Trigonal InGa3Al4As8 from first principles

This crystal was derived from InGa3Al4P8 (R3m; itself made from GaP by substitution) by replacing P by As.

Method
Our DFT code relaxed the cell in r2SCAN, with our DFT code's soft PAW datasets, plane waves to 500 eV, Gaussian smearing of 0.02 eV. That geometry also served for the hybrid HSE06 (our DFT code).

Computing times, on virtual CPUs of a shared AMD EPYC server
Method | k-points | One run
r2SCAN (our DFT code) | 7×7×7 | 2.7 min on 2 CPUs
MVS (VASP) | 7×7×7 | not given
HSE06 (our DFT code) | 4×4×4 | 83 s on 6 CPUs
One run is the wall time to compute the 16-atom cell from scratch, at fixed geometry with those k-points, plus any analysis of its bands, orbitals and charges, which differs between methods.

For the thermal conductivity, force constants were fitted to randomly displaced supercells, with k-meshes of their own, for the phonons' Boltzmann equation with three-phonon, four-phonon and isotope scattering. The crystal is perfect, ordered and at its 0 K volume, and conduction and scattering by electrons are left out. With r2SCAN or PBEsol, half of about 90 measured crystals came within a fifth and nine in ten within a factor of 2, not counting the softest and most anharmonic, for which no value is given. Where no program gave Born charges under r2SCAN, PBEsol's were used, which in eleven tests changed a value by up to 4%. A random alloy can conduct several times less than an ordered one, and tens of times less if its masses differ widely. A learned potential lacks long-range dipole forces, and is typically 10 to 25% from DFT.

Properties
Property | Method and value
Band gap (eV) | r2SCAN gives 0.98, HSE06 gives 1.37
Formation energy (eV/atom) | r2SCAN gives −0.523
Volume per atom (Å³) | r2SCAN gives 23.49
Mean lattice thermal conductivity at 300 K (W/(m K)) | r2SCAN gives 24.0

In r2SCAN the gap is direct; the valence edge is mainly As p; the conduction edge is mainly Ga s and As s. Local-orbital LDA in the program CP2K disagrees on the band gap, giving 0.36 eV. PBEsol in our DFT code disagrees on the band gap, giving 0.48 eV. The hybrid DD-RSH-CAM in our DFT code has no result, as it needs a permittivity, and no sound one was reached.

Stability
At 0 K, r2SCAN finds no imaginary vibration at the zone centre.

Structure
The crystal is trigonal, R3m (No. 160, hexagonal axes), with a = 4.049 Å, c = 79.435 Å. Its sites are Al 3a (0, 0, 0.6232), 3a (0, 0, 0.5001), 3a (0, 0, 0.7513), 3a (0, 0, 0.3769); As 3a (0, 0, 0.9665), 3a (0, 0, 0.5922), 3a (0, 0, 0.2178), 3a (0, 0, 0.8434), 3a (0, 0, 0.4691), 3a (0, 0, 0.0947), 3a (0, 0, 0.7203), 3a (0, 0, 0.3462); Ga 3a (0, 0, 0.2487), 3a (0, 0, 0.8744), 3a (0, 0, 0.1256); In 3a (0, 0, 0.9996).